Relaxed structures from a DFT study of Si on Be's site in BeO (P63mc)

They can include metastable forms and reference structures, such as a clean host or a free molecule. Learned potentials proposed many of the starting structures, and made any amorphous part.

A periodic cell (Be51O52Si), relaxed in r2SCAN:
104
Lattice="6.7271 6.991 0 -2.6908 9.3213 0 4.0363 2.3303 8.741" pbc="T T T"
Be 5.37 6.189 0.03
Be -1.337 8.521 0.033
Be 4.019 8.589 0.021
Be 0.014 10.907 0.026
Be 4.031 13.221 0.005
Si -0.006 1.781 0.35
O 4.011 3.842 1.644
O 1.402 3.983 1.631
O 0.022 6.207 1.635
O 2.692 6.242 1.645
O 1.367 8.55 1.648
O 2.684 10.87 1.648
O 5.321 10.991 1.642
O 4.018 13.213 1.647
O 5.29 6.084 1.651
O -1.255 8.411 1.653
O 4.058 8.543 1.663
O -0.018 10.845 1.669
O 6.731 7.891 1.803
Be 6.72 10.215 1.986
Be 2.663 3.095 2.18
Be 3.983 5.379 2.183
Be 1.358 5.473 2.184
Be 0.053 7.719 2.193
Be 2.699 7.783 2.187
Be 1.356 10.098 2.193
Be 4.05 10.118 2.185
Be 2.685 12.426 2.176
Be 5.37 12.481 2.189
Be 4.032 14.746 2.179
Be 5.301 7.603 2.267
Be -1.266 9.921 2.277
O 6.725 10.083 3.741
O 2.682 3.096 3.828
O 1.333 5.442 3.828
O 4.015 5.424 3.833
O 0.019 7.761 3.849
O 2.685 7.784 3.828
O 1.356 10.107 3.846
O 4.036 10.109 3.834
O 2.69 12.432 3.829
O 5.381 12.447 3.84
O 4.042 14.759 3.829
O 5.339 7.746 3.87
O 8.117 7.734 3.89
Be 1.33 3.875 4.327
Be 4.024 3.876 4.347
Be 2.668 6.228 4.342
Be 6.728 8.542 4.311
Be 5.397 10.873 4.33
Be 5.384 6.205 4.359
Be 1.347 8.555 4.377
Be 4.026 8.554 4.373
Be 0.01 10.877 4.39
Be 2.698 10.887 4.373
Be 4.032 13.209 4.367
Be 6.727 13.209 4.375
Be 5.393 15.517 4.394
O 4.031 3.902 5.99
O 5.41 6.241 5.969
O 2.657 6.255 5.961
O 1.338 8.574 6.026
O 4.03 8.57 6.015
O 6.734 8.57 5.991
O 9.426 8.576 6.046
O 2.691 10.907 6.037
O 5.393 10.888 6
O 8.076 10.887 6.006
O 4.024 13.215 6.029
O 6.719 13.218 6.024
O 5.385 15.54 6.033
Be 4.031 5.5 6.413
Be 2.702 3.144 6.535
Be 2.685 7.796 6.541
Be 5.39 7.795 6.523
Be 8.068 7.787 6.542
Be 4.045 10.121 6.544
Be 6.734 10.112 6.537
Be 5.378 12.438 6.546
Be 8.07 12.447 6.532
Be 2.669 12.465 6.541
Be 4.032 14.773 6.546
Be 1.347 10.122 6.566
Be 6.727 14.773 6.559
O 4.034 5.603 7.958
O 6.724 5.455 8.198
O 2.681 7.816 8.189
O 5.396 7.816 8.178
O 8.07 7.788 8.193
O 4.044 10.134 8.191
O 6.746 10.128 8.199
O 5.366 12.447 8.206
O 8.067 12.455 8.195
O 6.724 14.775 8.207
O 8.071 17.116 8.22
O 9.465 10.165 8.255
O 2.635 12.496 8.258
Be 5.388 6.272 8.705
Be 4.043 8.57 8.724
Be 6.73 8.572 8.734
Be 5.388 10.893 8.739
Be 6.721 13.224 8.74
Be 9.408 13.262 8.714
Be 5.376 15.547 8.738

A periodic cell (Be51O52Si, charge -2), relaxed in r2SCAN:
104
Lattice="6.7271 6.991 0 -2.6908 9.3213 0 4.0363 2.3303 8.741" pbc="T T T"
Be 1.228 3.6 0.037
Be -0.006 6.198 0.001
Be -1.51 8.635 0.044
Be 3.984 8.59 0.001
Be 2.636 10.89 0.01
Be 5.758 6.473 0.144
Si 0.294 1.301 0.239
O 1.298 3.862 1.707
O 3.992 3.883 1.661
O -0.022 6.189 1.673
O 2.66 6.212 1.672
O 5.347 6.226 1.732
O 1.322 8.533 1.671
O 3.984 8.549 1.671
O 0.002 10.854 1.73
O 2.666 10.882 1.674
O 5.338 10.895 1.663
O 3.993 13.22 1.668
O -1.317 8.482 1.779
O 6.562 8.587 1.997
Be 2.651 3.09 2.202
Be 1.317 5.417 2.172
Be 4.002 5.434 2.174
Be -0.003 7.733 2.211
Be 2.651 7.764 2.184
Be 1.321 10.083 2.192
Be 4.012 10.103 2.19
Be 2.649 12.437 2.181
Be 5.35 12.438 2.181
Be 4.022 14.77 2.228
Be 5.275 7.758 2.314
Be -1.358 10.064 2.271
Be 6.667 10.14 2.274
O 1.309 5.438 3.838
O 3.995 5.436 3.843
O 2.655 7.777 3.841
O 1.306 10.083 3.84
O 4.017 10.091 3.837
O 2.658 12.43 3.83
O 5.353 12.431 3.831
O 2.653 3.109 3.861
O -0.017 7.751 3.872
O 5.302 7.757 3.936
O 8.049 7.768 3.907
O 6.684 10.14 3.921
O 4.004 14.774 3.856
Be 2.657 10.845 4.336
Be 4.025 13.224 4.343
Be 1.308 3.903 4.4
Be 3.999 3.891 4.37
Be 2.641 6.223 4.36
Be 5.34 6.21 4.407
Be 1.311 8.536 4.386
Be 3.985 8.546 4.428
Be 6.681 8.554 4.415
Be -0.028 10.879 4.403
Be 5.336 10.891 4.416
Be 6.696 13.201 4.391
Be 5.362 15.537 4.403
O 2.647 10.814 5.922
O 4.053 13.246 5.932
O 4.022 3.901 6.002
O 2.616 6.239 5.973
O 5.364 6.222 6.016
O 1.3 8.537 6.016
O 9.391 8.574 6.037
O 8.033 10.902 6.029
O 6.687 13.209 6.033
O 5.364 15.553 6.031
O 3.991 8.541 6.055
O 6.692 8.564 6.052
O 5.328 10.889 6.052
Be 2.733 12.39 6.387
Be 3.981 5.495 6.536
Be 1.311 10.092 6.54
Be 4.014 14.771 6.55
Be 2.666 3.151 6.552
Be 2.647 7.776 6.582
Be 5.35 7.761 6.625
Be 8.049 7.792 6.623
Be 3.982 10.103 6.622
Be 6.685 10.11 6.588
Be 5.331 12.443 6.607
Be 8.031 12.451 6.572
Be 6.687 14.765 6.574
O 3.039 12.176 7.843
O 3.877 5.734 8.045
O 8.044 17.025 8.149
O 6.732 5.449 8.168
O 2.608 7.827 8.222
O 5.367 7.776 8.233
O 8.019 7.77 8.213
O 4.046 10.033 8.241
O 6.706 10.115 8.223
O 9.344 10.237 8.16
O 5.401 12.438 8.236
O 8.011 12.474 8.219
O 6.683 14.768 8.219
Be 6.709 8.522 8.733
Be 5.331 10.876 8.74
Be 3.855 13.253 8.738
Be 9.349 13.272 8.72
Be 5.338 15.583 8.723
Be 8.016 15.554 8.739

A periodic cell (Be51O52Si, charge -4), relaxed in r2SCAN:
104
Lattice="6.7271 6.991 0 -2.6908 9.3213 0 4.0363 2.3303 8.741" pbc="T T T"
Be 5.382 6.209 0.01
Be 1.318 13.24 0.002
Be 1.286 3.535 0.095
Be 5.403 10.602 0.082
O 0.008 6.154 1.631
O 1.352 8.529 1.647
Be 6.71 9.867 1.621
O 2.665 10.866 1.649
O 1.396 3.887 1.696
O 4.03 3.87 1.666
O 2.717 6.234 1.67
O 5.359 6.181 1.681
O -1.338 8.483 1.657
O 4.055 8.544 1.688
O -0.023 10.832 1.652
O 5.316 10.896 1.71
O 4.016 13.212 1.656
Be 0.004 7.702 2.124
O 6.723 8.364 2.055
Be 2.659 3.072 2.189
Be 1.349 5.406 2.159
Be 4.024 5.422 2.205
Be 2.705 7.772 2.182
Be -1.345 10.026 2.246
Be 1.331 10.083 2.161
Be 4.046 10.094 2.211
Be 2.698 12.414 2.166
Be 5.389 12.404 2.166
Be 4.028 14.749 2.194
Be 5.367 7.723 2.281
O 2.665 3.054 3.797
O 1.354 5.439 3.839
O -0.004 7.734 3.81
O 2.679 7.767 3.834
O 1.355 10.084 3.812
O 4.039 10.081 3.849
O 2.728 12.389 3.78
O 5.382 12.431 3.843
O 4.023 14.747 3.849
O 4.025 5.4 3.853
O 5.318 7.718 3.924
O 8.134 7.695 3.895
O 6.728 10.112 3.967
Be 4.03 3.802 4.331
Be 1.325 8.531 4.346
Be 6.741 8.564 4.302
Be 1.323 3.862 4.356
Be 2.693 6.204 4.402
Be 5.349 6.194 4.444
Be 4.027 8.535 4.412
Be 0.005 10.844 4.386
Be 2.702 10.845 4.372
Be 5.42 10.852 4.374
Be 4.034 13.187 4.366
Be 6.731 13.185 4.367
Be 5.383 15.504 4.394
O 4.055 3.554 5.812
O 2.669 6.299 6.012
O 5.404 6.263 6.047
O 1.278 8.56 5.959
O 4.042 8.564 6.015
O 6.793 8.575 5.982
O 2.715 10.785 5.992
O 5.392 10.892 6.046
O 8.121 10.912 6.019
O 4.021 13.195 6.003
O 6.712 13.214 6.009
O 5.358 15.509 6.026
O 6.707 17.802 6.003
Be 2.733 3.086 6.494
Be 2.662 12.368 6.503
Be 8.064 7.763 6.552
Be 2.644 7.853 6.579
Be 5.452 7.858 6.588
Be 1.332 10.092 6.556
Be 4.057 10.085 6.609
Be 6.779 10.131 6.558
Be 5.367 12.433 6.571
Be 8.117 12.463 6.576
Be 3.984 14.755 6.585
Be 6.705 14.762 6.557
Be 4.026 5.761 6.877
O 2.514 8.12 8.087
O 5.576 8.162 8.092
O 9.409 9.966 8.139
O 2.719 12.269 8.125
O 6.792 5.458 8.2
O 8.093 7.779 8.216
O 4.069 10.167 8.201
O 6.84 10.239 8.215
O 5.353 12.466 8.206
O 7.962 12.551 8.183
O 6.676 14.806 8.207
O 8.013 17.142 8.206
O 4.056 6.608 8.268
Si 3.977 4.334 8.386
Be 4.056 8.217 8.631
Be 6.804 8.679 8.727
Be 2.707 10.812 8.714
Be 5.399 10.883 8.704
Be 8.242 10.998 8.737
Be 3.907 13.209 8.723
Be 6.672 13.253 8.729
Be 8.011 15.613 8.729

A periodic cell (Be111O112Si, charge -4), relaxed in r2SCAN:
224
Lattice="-1.3454 11.6517 -4.3705 -9.4179 6.991 4.3705 9.4179 -2.3303 8.741" pbc="T T T"
O -1.367 8.549 -2.722
O -2.713 10.835 -2.701
O 0.016 10.826 -2.7
O -4.026 13.197 -2.689
Be -1.35 10.099 -2.164
Be 0.001 7.788 -2.133
Be -2.706 12.385 -2.095
O -1.506 5.85 -0.657
O 0 7.968 -0.561
O 0.002 4.257 -0.466
O -2.776 7.908 -0.528
O -4.081 10.129 -0.522
O 1.384 10.142 -0.519
O -1.366 10.159 -0.513
O -5.398 12.437 -0.54
O -6.717 14.759 -0.545
Si -0.044 2.002 -0.354
O -2.769 12.401 -0.433
Be 0 5.835 -0.084
Be -2.749 6.336 -0.003
Be -4.085 8.6 0.018
Be -1.342 8.572 -0.019
Be 1.349 8.563 -0.02
Be -5.407 10.9 0.014
Be -2.716 10.882 0.037
Be 0.018 10.871 0.029
Be -6.718 13.218 -0.007
Be -4.056 13.212 0.034
Be -8.056 15.516 0.011
Be -9.412 17.795 0.006
Be -1.334 3.571 0.1
Be -0.01 2.877 1.641
O 0 6.174 1.626
O -6.744 8.556 1.635
O -9.419 13.259 1.612
O -6.663 13.263 1.602
O -8.046 15.541 1.648
O -5.362 15.57 1.648
O -4.057 3.901 1.666
O -1.411 3.904 1.713
O 1.403 3.889 1.71
O -5.397 6.225 1.66
O 2.718 6.242 1.662
O -2.722 6.251 1.663
O -1.353 8.545 1.654
O 1.359 8.546 1.653
O -4.066 8.568 1.672
O 4.06 8.564 1.664
O -5.383 10.9 1.656
O -2.695 10.862 1.685
O 0.01 10.855 1.682
O 2.71 10.884 1.666
O -8.054 10.962 1.652
O -4.029 13.222 1.678
O -1.337 13.18 1.675
O -0.001 1.383 2.09
Be 0.003 7.729 2.118
Be -2.685 3.109 2.215
Be 2.678 3.094 2.212
Be -1.345 5.424 2.161
Be 1.341 5.415 2.158
Be 4.027 5.434 2.182
Be -4.039 5.455 2.186
Be -5.419 7.787 2.207
Be -2.705 7.783 2.184
Be 2.703 7.779 2.183
Be -6.782 10.123 2.21
Be -4.058 10.113 2.206
Be -1.342 10.084 2.193
Be 1.364 10.09 2.19
Be 4.082 10.12 2.212
Be -2.679 12.432 2.184
Be 0.001 12.425 2.18
Be -8.031 12.54 2.208
Be -5.381 12.451 2.197
Be -6.703 14.787 2.203
Be -4.028 14.777 2.191
Be -8.061 17.08 2.202
Be 1.359 0.727 2.268
O -7.919 12.85 3.712
O 4.066 0.793 3.846
O 5.379 3.11 3.827
O -6.696 5.382 3.841
O -4.034 5.449 3.839
O 1.351 5.448 3.841
O 4.029 5.427 3.837
O -1.35 5.456 3.842
O -8.005 7.56 3.754
O 5.363 7.723 3.839
O -5.387 7.769 3.847
O -2.694 7.785 3.839
O 0.004 7.768 3.817
O 2.697 7.778 3.837
O -6.634 10.129 3.828
O -1.332 10.098 3.846
O 1.362 10.098 3.842
O 4.064 10.106 3.843
O -2.678 12.427 3.845
O 0.004 12.422 3.842
O -5.34 12.464 3.843
O -4.022 14.772 3.836
O -6.638 14.893 3.843
O 1.42 0.746 3.935
O -2.708 3.106 3.863
O 2.706 3.096 3.861
O -4.019 10.111 3.851
O -0.002 3.12 3.997
Be 0.001 1.569 4.282
Be 0.002 6.211 4.35
Be 4.06 -0.755 4.381
Be 2.713 1.552 4.402
Be 5.399 1.565 4.38
Be -4.03 3.896 4.374
Be -1.317 3.873 4.355
Be 1.316 3.866 4.354
Be 4.028 3.881 4.374
Be -5.39 6.224 4.37
Be -2.686 6.224 4.358
Be 2.685 6.217 4.357
Be 5.367 6.2 4.372
Be -1.337 8.54 4.359
Be 1.349 8.541 4.358
Be 6.739 8.472 4.38
Be -6.871 8.564 4.373
Be -4.06 8.551 4.37
Be 4.054 8.564 4.366
Be -5.376 10.908 4.38
Be -2.683 10.874 4.371
Be 0.016 10.873 4.368
Be 2.734 10.88 4.367
Be -4.02 13.219 4.369
Be -1.339 13.206 4.359
Be 1.344 13.203 4.37
Be -6.674 13.321 4.367
Be -5.339 15.596 4.382
Be -8.113 10.528 4.475
O 2.706 1.556 6.049
O 5.377 1.576 6.017
O -1.356 3.896 6.034
O 1.365 3.888 6.033
O 4.02 3.897 6.022
O 6.661 3.94 5.969
O -5.373 6.222 6.027
O -2.691 6.239 6.007
O 0.003 6.221 6.009
O 2.692 6.23 6.006
O 5.35 6.224 6.016
O -6.733 8.524 6.049
O -1.338 8.546 6.015
O 1.344 8.547 6.014
O -4.035 8.551 6.024
O 4.028 8.551 6.022
O -5.369 10.875 6.035
O -2.684 10.867 6.02
O 0.008 10.865 6.016
O 2.699 10.874 6.019
O -4.037 13.186 6.021
O -1.34 13.17 6.01
O 1.353 13.179 6.018
O -2.71 15.444 5.991
Be 0.003 3.098 6.512
Be -1.353 5.438 6.532
Be 1.356 5.431 6.531
Be 4.052 10.106 6.548
Be -2.691 12.423 6.55
Be -1.34 14.731 6.541
Be 4.056 0.788 6.572
Be 6.779 0.81 6.584
Be 2.689 3.112 6.562
Be 5.376 3.13 6.56
Be 8.028 3.219 6.576
Be 4.022 5.447 6.558
Be -4.025 5.461 6.557
Be 6.704 5.465 6.572
Be -5.388 7.775 6.556
Be -2.686 7.78 6.557
Be 0.004 7.766 6.565
Be 2.687 7.776 6.557
Be 5.365 7.768 6.565
Be -4.041 10.1 6.554
Be -1.339 10.095 6.558
Be 1.355 10.098 6.557
Be 0.007 12.418 6.555
Be 2.699 12.429 6.554
Be -4.032 14.74 6.559
O 8.07 -1.749 8.135
O -1.372 5.432 8.146
O 1.379 5.423 8.142
O 4.018 0.785 8.216
O 6.604 0.847 8.192
O 0.005 3.102 8.188
O 2.689 3.101 8.206
O 5.326 3.161 8.209
O -4.003 5.488 8.209
O 4.01 5.461 8.207
O -2.672 7.791 8.203
O 0.002 7.768 8.205
O 2.675 7.782 8.205
O -1.345 10.109 8.191
O 1.347 10.108 8.193
O -2.699 12.422 8.191
O 0.007 12.421 8.196
O -1.339 14.687 8.203
Be -1.331 3.884 8.729
Be 1.343 3.877 8.728
Be 4.009 3.908 8.748
Be -2.66 6.242 8.742
Be 0.007 6.159 8.695
Be 2.666 6.227 8.741
Be -2.702 10.882 8.731
Be 0.003 10.881 8.749
Be 6.925 -0.7 8.757
Be 5.356 1.605 8.75
Be -1.324 8.559 8.78
Be 1.327 8.555 8.781
Be -1.345 13.177 8.75
O 0.012 5.871 10.174
O 1.376 3.783 10.358
O -2.664 6.23 10.38
O -1.369 8.64 10.389
Be 2.696 3.082 10.932
Be -1.299 5.396 10.865
Be 1.319 5.386 10.876
Be -0.01 8.095 11.233

A periodic cell (Be51O52Si, charge -4), relaxed in r2SCAN:
104
Lattice="6.7271 6.991 0 -2.6908 9.3213 0 4.0363 2.3303 8.741" pbc="T T T"
Be 5.802 6.647 0.115
Be 5.549 10.289 0.115
Be -0.589 11.019 0.111
Si 0.003 1.545 0.473
O 4.022 3.86 1.649
O 4.019 13.226 1.649
O 1.348 3.922 1.696
O -0.001 6.212 1.651
O 2.693 6.22 1.657
O 5.366 6.193 1.723
O -1.311 8.519 1.692
O 1.339 8.542 1.653
O 3.998 8.53 1.693
O 0.025 10.875 1.723
O 2.719 10.877 1.651
O 5.368 10.896 1.721
Be 4.03 5.421 2.142
Be 1.359 10.098 2.133
Be 5.372 12.438 2.139
Be 2.681 3.105 2.191
Be 1.345 5.455 2.159
Be 0.01 7.755 2.171
Be 2.674 7.769 2.168
Be 4.045 10.089 2.191
Be 2.688 12.429 2.153
Be 4.043 14.77 2.181
Be 5.332 7.744 2.264
O 6.724 8.547 2.295
Be -1.302 10.07 2.259
Be 6.717 10.153 2.267
O 2.681 3.105 3.843
O 4.021 5.417 3.824
O 1.338 5.462 3.806
O 0.012 7.753 3.837
O 2.672 7.776 3.826
O 1.369 10.081 3.797
O 4.048 10.089 3.839
O 2.69 12.426 3.812
O 5.378 12.446 3.816
O 4.047 14.77 3.816
O 5.295 7.733 3.929
O 8.142 7.708 3.926
O 6.716 10.193 3.929
Be 2.669 6.228 4.337
Be 6.727 8.548 4.317
Be 2.694 10.848 4.334
Be 4.055 13.224 4.334
Be 1.331 3.926 4.373
Be 4.029 3.878 4.371
Be 5.38 6.205 4.365
Be 1.343 8.541 4.374
Be 4.011 8.535 4.417
Be 0.026 10.839 4.366
Be 5.371 10.905 4.41
Be 6.724 13.206 4.374
Be 5.402 15.516 4.408
O 2.644 6.24 5.923
O 5.437 6.217 5.95
O 2.681 10.821 5.924
O 4.078 13.236 5.918
O 6.753 17.818 5.945
O 4.04 3.883 6.003
O 1.33 8.544 6.001
O 4.032 8.544 6.032
O 6.731 8.559 6.004
O 5.354 10.882 6.029
O 8.046 10.925 5.955
O 6.733 13.213 6.002
O 5.391 15.507 6.024
Be 2.633 3.065 6.474
Be 4.032 5.514 6.466
Be 1.339 10.104 6.548
Be 2.761 12.394 6.455
Be 8.087 12.44 6.549
Be 2.692 7.762 6.626
Be 5.39 7.764 6.581
Be 8.075 7.775 6.613
Be 4.022 10.105 6.6
Be 6.731 10.101 6.579
Be 5.371 12.431 6.625
Be 4.037 14.739 6.552
Be 6.729 14.755 6.563
O 4.012 5.945 7.886
O 8.986 9.829 7.894
O 3.142 12.192 7.875
O 6.678 5.411 8.178
O 7.929 7.622 8.17
O 5.401 7.824 8.215
O 2.632 7.961 8.176
O 4.074 10.055 8.221
O 6.666 10.087 8.21
O 5.578 12.382 8.177
O 8.117 12.402 8.175
O 6.729 14.757 8.197
O 8.077 17.141 8.175
Be 5.307 6.185 8.692
Be 4.007 8.533 8.698
Be 6.75 8.53 8.695
Be 8.123 10.828 8.693
Be 5.381 10.902 8.699
Be 2.694 10.96 8.697
Be 6.783 13.185 8.707
Be 5.334 15.5 8.7
Be 8.064 15.594 8.705

A periodic cell (Be111O112Si, charge -4), relaxed in r2SCAN:
224
Lattice="-1.3454 11.6517 -4.3705 -9.4179 6.991 4.3705 9.4179 -2.3303 8.741" pbc="T T T"
O -1.341 8.551 -2.72
O 0.044 10.852 -2.658
O -4.075 13.182 -2.657
O -2.69 10.856 -2.646
Be -1.332 10.108 -2.164
Be -2.738 12.395 -2.082
O -0.037 3.677 -0.854
O -1.386 5.68 -0.574
O -2.719 7.832 -0.539
O 0.021 7.827 -0.534
O -4.059 10.098 -0.532
O -1.339 10.111 -0.501
O 1.376 10.095 -0.516
O -5.409 12.42 -0.52
O -6.713 14.729 -0.535
O -2.768 12.386 -0.41
Be -0.02 6.22 -0.03
Be -2.684 6.252 -0.011
Be -4.05 8.56 0.001
Be -1.345 8.552 -0.005
Be 1.363 8.552 0.002
Be -5.386 10.874 -0.003
Be -2.712 10.853 0.033
Be 0.024 10.853 0.038
Be -6.736 13.196 0.007
Be -4.067 13.194 0.039
Be -8.06 15.519 0.003
Be -5.379 15.525 -0.002
Be -1.204 3.312 0.103
Si 0 1.555 0.442
O -6.673 8.591 1.547
O -5.386 6.203 1.636
O -4.022 8.559 1.638
O 4.038 8.566 1.639
O -8.021 10.902 1.554
O -5.365 10.888 1.646
O -9.407 13.209 1.636
O -5.384 15.537 1.649
O -4.033 3.877 1.651
O -1.361 3.898 1.726
O 1.344 3.934 1.714
O -2.706 6.234 1.656
O 0.001 6.232 1.657
O 2.707 6.236 1.666
O -1.338 8.547 1.652
O 1.353 8.552 1.657
O -2.687 10.86 1.681
O 0.003 10.86 1.684
O 2.684 10.886 1.653
O -6.72 13.21 1.653
O -4.049 13.213 1.681
O -1.345 13.2 1.652
O -8.058 15.519 1.66
Be -2.688 3.093 2.206
Be 2.673 3.109 2.205
Be -4.037 5.438 2.185
Be -1.356 5.444 2.151
Be 4.039 5.434 2.187
Be 1.349 5.463 2.186
Be -5.391 7.766 2.242
Be -2.697 7.775 2.187
Be 0.004 7.769 2.177
Be 2.709 7.782 2.196
Be -6.73 10.096 2.163
Be -4.044 10.089 2.194
Be -1.345 10.09 2.196
Be 1.356 10.1 2.198
Be 4.058 10.11 2.215
Be -8.08 12.418 2.216
Be -5.39 12.425 2.201
Be -2.689 12.428 2.177
Be -0.001 12.431 2.178
Be -9.415 14.758 2.19
Be -6.724 14.753 2.194
Be -4.049 14.762 2.192
Be -8.051 17.079 2.187
Be 1.398 0.749 2.287
O 0.001 1.553 2.274
Be -0.004 3.165 2.286
O -7.563 7.518 3.514
O 6.259 9.786 3.514
O 4.061 0.776 3.841
O 5.38 3.105 3.825
O -6.664 5.343 3.844
O -3.997 5.395 3.832
O 4.005 5.379 3.834
O -1.342 5.456 3.843
O 5.201 7.616 3.79
O -5.157 7.685 3.793
O -2.627 7.78 3.835
O 0.005 7.779 3.834
O 2.647 7.768 3.837
O -6.741 10.139 3.798
O -4.035 10.105 3.837
O -1.349 10.106 3.844
O 1.318 10.108 3.843
O 3.93 10.101 3.845
O -5.374 12.43 3.842
O -2.688 12.43 3.831
O 0.001 12.433 3.834
O -6.7 14.784 3.841
O -4.043 14.757 3.821
O -2.688 3.092 3.869
O 2.683 3.097 3.868
O 1.347 5.459 3.852
O -8.021 12.532 3.851
O 1.42 0.73 3.96
O 0.003 3.192 3.961
Be 0 1.549 4.304
Be -5.371 6.232 4.335
Be -2.687 6.222 4.349
Be -8.074 6.314 4.349
Be 4.058 8.536 4.336
Be -8.157 10.829 4.349
Be -2.685 15.514 4.333
Be 4.052 -0.771 4.374
Be 2.719 1.542 4.402
Be 5.388 1.556 4.361
Be -1.356 3.911 4.396
Be 1.356 3.911 4.403
Be 4.029 3.867 4.372
Be 0 6.223 4.361
Be 2.696 6.221 4.357
Be 5.357 6.208 4.355
Be -4.02 8.529 4.354
Be -1.329 8.551 4.365
Be 1.343 8.552 4.363
Be -5.414 10.85 4.362
Be -2.705 10.878 4.365
Be -0.008 10.885 4.367
Be 2.678 10.881 4.375
Be -6.715 13.226 4.38
Be -4.04 13.202 4.374
Be -1.345 13.206 4.363
Be -5.369 15.552 4.378
Be -7.297 8.712 4.472
Be 7.157 8.953 4.472
O -2.675 15.469 5.918
O 2.703 1.559 6.048
O 5.368 1.568 6.01
O -1.361 3.898 6.042
O 1.362 3.897 6.044
O 4.037 3.881 6.02
O 6.711 3.902 5.999
O -5.369 6.213 6.02
O -2.688 6.221 6.008
O 0.001 6.221 6.014
O 2.695 6.217 6.011
O 5.374 6.203 6.015
O 4.033 8.544 6.013
O -4.021 8.554 6.015
O -1.336 8.552 6.013
O 1.341 8.551 6.013
O -5.393 10.869 6.02
O -2.696 10.873 6.013
O -0.006 10.878 6.012
O 2.672 10.876 6.027
O -4.037 13.183 6.002
O -1.343 13.184 6.007
O 1.347 13.193 6.016
O -6.711 8.551 6.094
Be 6.736 0.785 6.533
Be 0.001 3.1 6.529
Be -4.041 5.443 6.537
Be 4.046 5.435 6.545
Be -5.377 7.776 6.52
Be -2.694 7.777 6.53
Be 0.003 7.772 6.549
Be 2.704 7.776 6.528
Be 5.387 7.762 6.521
Be -4.047 10.097 6.543
Be -1.35 10.109 6.544
Be 1.339 10.108 6.548
Be -1.345 14.764 6.533
Be 4.047 0.78 6.569
Be 2.705 3.108 6.563
Be 5.394 3.114 6.556
Be 8.079 3.107 6.615
Be -1.347 5.449 6.553
Be 1.35 5.448 6.554
Be 6.726 5.446 6.553
Be 4.019 10.09 6.555
Be -2.697 12.435 6.551
Be 0.001 12.434 6.559
Be 2.693 12.428 6.555
Be -4.028 14.771 6.612
O 4.032 0.788 8.213
O 6.701 0.752 8.169
O 0.003 3.092 8.159
O 2.701 3.104 8.191
O 5.379 3.116 8.202
O -4.031 5.442 8.18
O -1.341 5.444 8.188
O 1.345 5.444 8.187
O 4.039 5.43 8.181
O -2.696 7.779 8.156
O -0.001 7.772 8.183
O 2.697 7.777 8.157
O -1.349 10.113 8.176
O 1.336 10.107 8.183
O -2.691 12.423 8.194
O -0.002 12.419 8.204
O -1.303 14.748 8.168
Be 6.818 -0.821 8.72
Be 5.423 1.55 8.733
Be 2.699 1.559 8.745
Be 1.345 3.867 8.703
Be 4.041 3.883 8.745
Be -2.7 6.233 8.703
Be 2.711 6.228 8.703
Be -1.365 8.562 8.703
Be 1.361 8.554 8.703
Be -2.692 10.886 8.739
Be -0.006 10.879 8.744
Be -1.354 13.242 8.731
Be 0.002 6.22 8.754
O 1.341 3.828 10.295
O -2.733 6.255 10.295
O -1.408 8.576 10.288
O 0.002 6.219 10.389
Be -1.409 5.389 10.835
Be 1.426 5.408 10.835
Be -0.011 7.857 10.836
Be 2.684 3.119 10.953

A periodic cell (Be51O52Si, charge -4), relaxed in r2SCAN:
104
Lattice="6.7271 6.991 0 -2.6908 9.3213 0 4.0363 2.3303 8.741" pbc="T T T"
Be 2.763 10.886 0.002
Be 5.411 6.368 0.069
Be 4.164 8.521 0.054
Be -1.786 8.971 0.11
Be 5.529 10.3 0.122
Si 6.323 8.326 0.405
O 1.315 3.884 1.647
O -0.035 6.195 1.645
O -0.022 10.842 1.647
O 3.973 3.829 1.655
O 2.646 6.209 1.68
O -1.399 8.528 1.708
O 1.265 8.535 1.657
O 2.674 10.89 1.665
O 5.352 10.856 1.72
O 4.008 13.198 1.661
O 5.27 6.029 1.809
O 3.819 8.573 1.811
Be 5.242 7.704 2.057
Be -0.064 7.751 2.137
Be 5.35 12.408 2.136
Be 2.635 3.067 2.156
Be 1.302 5.436 2.153
Be 3.948 5.367 2.229
Be 2.581 7.764 2.232
Be 1.329 10.078 2.155
Be 3.995 10.085 2.235
Be 2.663 12.428 2.17
Be 3.982 14.737 2.219
O 6.771 8.577 2.279
Be -1.341 10.063 2.263
Be 6.706 10.131 2.267
O 2.652 3.084 3.819
O 1.308 5.447 3.804
O -0.028 7.74 3.839
O 1.346 10.075 3.8
O 2.667 12.426 3.823
O 5.351 12.437 3.823
O 3.961 5.398 3.873
O 5.277 7.723 3.907
O 8.125 7.695 3.921
O 2.617 7.752 3.876
O 4.019 10.106 3.876
O 6.685 10.191 3.923
O 4.028 14.752 3.854
Be 6.683 8.534 4.207
Be 1.3 3.914 4.355
Be 4.012 3.868 4.378
Be 2.633 6.213 4.378
Be 5.349 6.21 4.358
Be 1.304 8.53 4.387
Be 3.999 8.522 4.403
Be 0.002 10.83 4.351
Be 2.672 10.852 4.366
Be 5.349 10.901 4.42
Be 4.029 13.212 4.353
Be 6.697 13.196 4.365
Be 5.378 15.509 4.41
O 8.029 10.929 5.933
O 6.733 17.814 5.928
O 4.049 3.887 5.998
O 2.628 6.227 5.967
O 5.427 6.217 5.961
O 1.309 8.543 6.011
O 4.023 8.538 6.026
O 6.732 8.559 6.013
O 2.66 10.827 5.959
O 5.368 10.899 6.044
O 4.072 13.23 5.951
O 6.711 13.216 6.011
O 5.378 15.525 6.046
Be 2.653 3.09 6.361
Be 4.034 5.515 6.512
Be 2.749 12.391 6.51
Be 4.024 14.751 6.547
Be 2.688 7.768 6.628
Be 5.388 7.778 6.564
Be 8.066 7.791 6.576
Be 1.328 10.102 6.564
Be 4.022 10.103 6.637
Be 6.738 10.101 6.583
Be 5.374 12.431 6.596
Be 8.069 12.435 6.563
Be 6.722 14.762 6.579
O 9.119 9.932 7.804
O 4.044 5.942 7.949
O 3.138 12.198 7.945
O 6.72 5.415 8.19
O 8.038 7.729 8.226
O 5.466 7.804 8.211
O 2.637 7.97 8.174
O 4.191 10.003 8.181
O 6.736 10.116 8.236
O 8.077 12.426 8.182
O 5.498 12.458 8.229
O 6.721 14.776 8.216
O 7.995 17.131 8.182
Be 5.351 6.24 8.679
Be 4.017 8.55 8.682
Be 6.743 8.574 8.734
Be 5.377 10.854 8.713
Be 4.051 13.161 8.692
Be 5.359 15.536 8.731
Be 8.084 15.603 8.723
